Crystal record: Ru3IrO8 (P2/m)

The starting structure is that of RuO2 (P4_2/mnm), with 1/4 of the Ru replaced by Ir in one ordered arrangement.

Method
LDA: plane-wave DFT, gave the structure
MACE-MPA-0: machine-learned potential, relaxed for itself
r2SCAN: meta-GGA DFT, at the LDA geometry

Computing times, on virtual CPUs of a shared Intel Xeon (Granite Rapids) server
Method | k-points | One run
LDA | 7×10×4 | 53 s on 2 CPUs
r2SCAN | 7×10×4 | 3.4 min on 1 CPU
MACE-MPA-0 | n/a | under 1 s on 1 CPU
One run is the wall time to compute the 12-atom cell from scratch, at fixed geometry with those k-points, plus any analysis of its bands, orbitals and charges, which differs between methods.

The density of states is a broadened average over interpolated bands, and can be 20% or more from the value at the Fermi level itself. The k-mesh alone can make changes of about 3% in the density of states, so its trend here is hardly resolved.

Structure
data_Ru3IrO8
_symmetry_space_group_name_H-M 'P2/m'
_symmetry_Int_Tables_number 10
_cell_length_a 4.422
_cell_length_b 3.094
_cell_length_c 8.855
_cell_angle_alpha 90
_cell_angle_beta 90.03
_cell_angle_gamma 90
loop_
_atom_site_label
_atom_site_fract_x
_atom_site_fract_y
_atom_site_fract_z
O1 0.8067 0.5 0.097
O2 0.1938 0.5 0.4037
O3 0.3075 0 0.6532
O4 0.3073 0 0.1547
Ru1 0.4972 0.5 0.252
Ru2 0 0 0.5
Ir1 0 0 0

Stability
At 0 K, LDA finds no imaginary vibration at the zone centre.

Properties
Property | Method and value
Formation energy (eV/atom) | LDA gives −1.340, MACE-MPA-0 gives −1.116
Bulk modulus (GPa) | LDA gives 311, MACE-MPA-0 gives 238
Density of states within 0.4 eV of E_F (states/eV per atom) | LDA gives 0.56, r2SCAN gives 0.48
Shear modulus (GPa) | LDA gives 98, MACE-MPA-0 gives 77